Relaxed structures: Ge2BiSb3Te8

Biaxial strain was applied to Ge2BiSb3Te8 in the (001) plane. Positive strain is tensile. Indices refer to the conventional cell of the ordered crystal (Pm). On the hexagonal axes of the simpler crystal in which Sb and Bi aren't told apart, (001) is of the type {0001}. The atoms and the rest of the lattice relaxed, so that the only stress is the imposed one.

Ge2BiSb3Te8 (Pm), -2% biaxial strain in the (001) plane, relaxed in rev-vdW-DF2 (VASP):
{"group": "Pm", "cell": {"a": 7.308, "b": 4.208, "c": 14.343, "beta": 99.81}, "sites": [["Bi", "1a", 0.4278, 0, 0.2791], ["Ge", "1a", 0.5695, 0, 0.7104], ["Ge", "1b", 0.0723, 0.5, 0.7138], ["Sb", "1a", 0.9951, 0, 0.9853], ["Sb", "1b", 0.4971, 0.5, 0.9955], ["Sb", "1b", 0.9274, 0.5, 0.2859], ["Te", "1a", 0.1323, 0, 0.4089], ["Te", "1a", 0.2913, 0, 0.866], ["Te", "1a", 0.7163, 0, 0.1332], ["Te", "1a", 0.8713, 0, 0.6118], ["Te", "1b", 0.2051, 0.5, 0.1298], ["Te", "1b", 0.3687, 0.5, 0.6081], ["Te", "1b", 0.6421, 0.5, 0.4093], ["Te", "1b", 0.7836, 0.5, 0.8629]]}

Ge2BiSb3Te8 (Pm), -1% biaxial strain in the (001) plane, relaxed in rev-vdW-DF2 (VASP):
{"group": "Pm", "cell": {"a": 7.382, "b": 4.251, "c": 14.187, "beta": 100.03}, "sites": [["Bi", "1a", 0.4285, 0, 0.2804], ["Ge", "1a", 0.5693, 0, 0.7098], ["Ge", "1b", 0.0719, 0.5, 0.713], ["Sb", "1a", 0.9951, 0, 0.9859], ["Sb", "1b", 0.4968, 0.5, 0.9949], ["Sb", "1b", 0.9275, 0.5, 0.2862], ["Te", "1a", 0.1321, 0, 0.4095], ["Te", "1a", 0.2904, 0, 0.8655], ["Te", "1a", 0.7157, 0, 0.1331], ["Te", "1a", 0.8708, 0, 0.6109], ["Te", "1b", 0.206, 0.5, 0.1302], ["Te", "1b", 0.3685, 0.5, 0.6073], ["Te", "1b", 0.6432, 0.5, 0.4103], ["Te", "1b", 0.7841, 0.5, 0.863]]}

Ge2BiSb3Te8 (Pm), +1% biaxial strain in the (001) plane, relaxed in rev-vdW-DF2 (VASP):
{"group": "Pm", "cell": {"a": 7.531, "b": 4.337, "c": 13.893, "beta": 100.47}, "sites": [["Bi", "1a", 0.4289, 0, 0.2822], ["Ge", "1a", 0.5695, 0, 0.7087], ["Ge", "1b", 0.0719, 0.5, 0.7117], ["Sb", "1a", 0.995, 0, 0.9865], ["Sb", "1b", 0.4963, 0.5, 0.9945], ["Sb", "1b", 0.9276, 0.5, 0.287], ["Te", "1a", 0.1317, 0, 0.4105], ["Te", "1a", 0.2892, 0, 0.8651], ["Te", "1a", 0.7145, 0, 0.1329], ["Te", "1a", 0.8706, 0, 0.6097], ["Te", "1b", 0.2073, 0.5, 0.1306], ["Te", "1b", 0.3686, 0.5, 0.606], ["Te", "1b", 0.6444, 0.5, 0.4116], ["Te", "1b", 0.7848, 0.5, 0.8632]]}

Ge2BiSb3Te8 (Pm), +2% biaxial strain in the (001) plane, relaxed in rev-vdW-DF2 (VASP):
{"group": "Pm", "cell": {"a": 7.606, "b": 4.38, "c": 13.755, "beta": 100.7}, "sites": [["Bi", "1a", 0.4292, 0, 0.2829], ["Ge", "1a", 0.5693, 0, 0.7082], ["Ge", "1b", 0.0716, 0.5, 0.711], ["Sb", "1a", 0.995, 0, 0.9867], ["Sb", "1b", 0.4961, 0.5, 0.9944], ["Sb", "1b", 0.9277, 0.5, 0.2874], ["Te", "1a", 0.1315, 0, 0.4108], ["Te", "1a", 0.2887, 0, 0.865], ["Te", "1a", 0.7139, 0, 0.1328], ["Te", "1a", 0.8702, 0, 0.6092], ["Te", "1b", 0.208, 0.5, 0.1308], ["Te", "1b", 0.3686, 0.5, 0.6055], ["Te", "1b", 0.6449, 0.5, 0.412], ["Te", "1b", 0.7853, 0.5, 0.8633]]}

Ge2BiSb3Te8 (Pm), +2% biaxial strain in the (001) plane, other dimensions held, relaxed in rev-vdW-DF2 (VASP):
{"group": "Pm", "cell": {"a": 7.606, "b": 4.38, "c": 14.046, "beta": 100.45}, "sites": [["Bi", "1a", 0.4284, 0, 0.2799], ["Ge", "1a", 0.5697, 0, 0.709], ["Ge", "1b", 0.0717, 0.5, 0.7119], ["Sb", "1a", 0.9954, 0, 0.9872], ["Sb", "1b", 0.4963, 0.5, 0.9957], ["Sb", "1b", 0.9266, 0.5, 0.2851], ["Te", "1a", 0.1298, 0, 0.4063], ["Te", "1a", 0.2899, 0, 0.8683], ["Te", "1a", 0.7136, 0, 0.1325], ["Te", "1a", 0.8711, 0, 0.6116], ["Te", "1b", 0.2081, 0.5, 0.1303], ["Te", "1b", 0.3696, 0.5, 0.6082], ["Te", "1b", 0.6435, 0.5, 0.4074], ["Te", "1b", 0.7864, 0.5, 0.8665]]}
